Relaxed structures: Sn4GeTe5

In Sn4GeTe5, every Ge atom was replaced by Zn, Cd or Pb. Each began in the structure of Sn4GeTe5, and the atoms and the lattice relaxed within its symmetry.

Sn4GeTe5 (I4), relaxed in PBEsol (GPAW):
{"group": "I4", "cell": {"a": 9.808, "c": 6.239}, "sites": [["Ge", "2a", 0, 0, 0.4819], ["Sn", "8c", 0.0965, 0.3014, 0.0045], ["Te", "2a", 0, 0, 0.03], ["Te", "8c", 0.0983, 0.2896, 0.5173]]}

Sn4CdTe5 (I4), held on the lattice of Sn4GeTe5, relaxed in PBEsol (GPAW):
{"group": "I4", "cell": {"a": 9.805, "c": 6.233}, "sites": [["Cd", "2a", 0, 0, 0.5095], ["Sn", "8c", 0.0984, 0.2993, 0.0099], ["Te", "2a", 0, 0, 0.0098], ["Te", "8c", 0.0966, 0.2929, 0.51]]}
